Relaxed structures: TlAlMo2O8

One point defect at a time was put into TlAlMo2O8: Tl interstitial; Ar interstitial. The perfect cell has 36 atoms. Its lattice was held, and the atoms relaxed.

A neutral Tl interstitial in TlAlMo2O8 (P-3m1), 36-atom cell, spin-polarized, relaxed in r2SCAN:
{"group": "R3", "cell": {"a": 9.641, "c": 22.085}, "sites": [["Al", "9b", 0.0022, 0.6677, 0.1656], ["Mo", "3a", 0, 0, 0.0903], ["Mo", "3a", 0, 0, 0.4208], ["Mo", "3a", 0, 0, 0.7601], ["Mo", "9b", 0.0074, 0.3333, 0.9085], ["O", "3a", 0, 0, 0.0119], ["O", "3a", 0, 0, 0.3425], ["O", "3a", 0, 0, 0.6813], ["O", "9b", 0, 0.8244, 0.4477], ["O", "9b", 0.0008, 0.5061, 0.8821], ["O", "9b", 0.0017, 0.3383, 0.6535], ["O", "9b", 0.0023, 0.8257, 0.784], ["O", "9b", 0.1516, 0.8165, 0.8842], ["O", "9b", 0.158, 0.6667, 0.782], ["O", "9b", 0.1612, 0.8269, 0.5489], ["Tl", "3a", 0, 0, 0.5704], ["Tl", "9b", 0.0038, 0.66, 0.6682]]}

A neutral Tl interstitial in TlAlMo2O8 (P-3m1), 36-atom cell, spin-polarized, relaxed in PBEsol:
{"group": "R3", "cell": {"a": 9.641, "c": 21.964}, "sites": [["Al", "9b", 0.002, 0.6674, 0.8323], ["Mo", "3a", 0, 0, 0.0872], ["Mo", "3a", 0, 0, 0.4257], ["Mo", "3a", 0, 0, 0.7567], ["Mo", "9b", 0.007, 0.3335, 0.5758], ["O", "3a", 0, 0, 0.0084], ["O", "3a", 0, 0, 0.3463], ["O", "3a", 0, 0, 0.6778], ["O", "9b", 0.0004, 0.5066, 0.5496], ["O", "9b", 0.0005, 0.8246, 0.7819], ["O", "9b", 0.0015, 0.8252, 0.4501], ["O", "9b", 0.002, 0.3399, 0.3213], ["O", "9b", 0.1519, 0.8174, 0.551], ["O", "9b", 0.1577, 0.6669, 0.7805], ["O", "9b", 0.161, 0.8269, 0.2161], ["Tl", "3a", 0, 0, 0.2354], ["Tl", "9b", 0.0061, 0.6589, 0.335]]}

A neutral Ar interstitial in TlAlMo2O8 (P-3m1), 36-atom cell, relaxed in r2SCAN:
{"group": "R3", "cell": {"a": 9.641, "c": 22.085}, "sites": [["Al", "9b", 0.0004, 0.6683, 0.1662], ["Ar", "3a", 0, 0, 0.5658], ["Mo", "3a", 0, 0, 0.0897], ["Mo", "3a", 0, 0, 0.4236], ["Mo", "3a", 0, 0, 0.7617], ["Mo", "9b", 0.0032, 0.3333, 0.9079], ["O", "3a", 0, 0, 0.0116], ["O", "3a", 0, 0, 0.3458], ["O", "3a", 0, 0, 0.6844], ["O", "9b", 0.0018, 0.8245, 0.4479], ["O", "9b", 0.0041, 0.3372, 0.3193], ["O", "9b", 0.0065, 0.5087, 0.8809], ["O", "9b", 0.0088, 0.8283, 0.7845], ["O", "9b", 0.1551, 0.8188, 0.8858], ["O", "9b", 0.1595, 0.6687, 0.7816], ["O", "9b", 0.1651, 0.8231, 0.5481], ["Tl", "9b", 0.0013, 0.6711, 0.6673]]}

A neutral Ar interstitial in TlAlMo2O8 (P-3m1), 36-atom cell, relaxed in PBEsol:
{"group": "R3", "cell": {"a": 9.641, "c": 21.964}, "sites": [["Al", "9b", 0.0005, 0.6682, 0.8329], ["Ar", "3a", 0, 0, 0.2306], ["Mo", "3a", 0, 0, 0.0899], ["Mo", "3a", 0, 0, 0.4275], ["Mo", "3a", 0, 0, 0.756], ["Mo", "9b", 0.0001, 0.3364, 0.2419], ["O", "3a", 0, 0, 0.0115], ["O", "3a", 0, 0, 0.3496], ["O", "3a", 0, 0, 0.6774], ["O", "9b", 0.0001, 0.3296, 0.3205], ["O", "9b", 0.001, 0.8238, 0.114], ["O", "9b", 0.0067, 0.509, 0.5483], ["O", "9b", 0.0075, 0.8277, 0.4507], ["O", "9b", 0.1548, 0.8193, 0.5529], ["O", "9b", 0.1596, 0.6691, 0.4481], ["O", "9b", 0.1645, 0.8233, 0.2152], ["Tl", "9b", 0.0016, 0.6714, 0.3341]]}
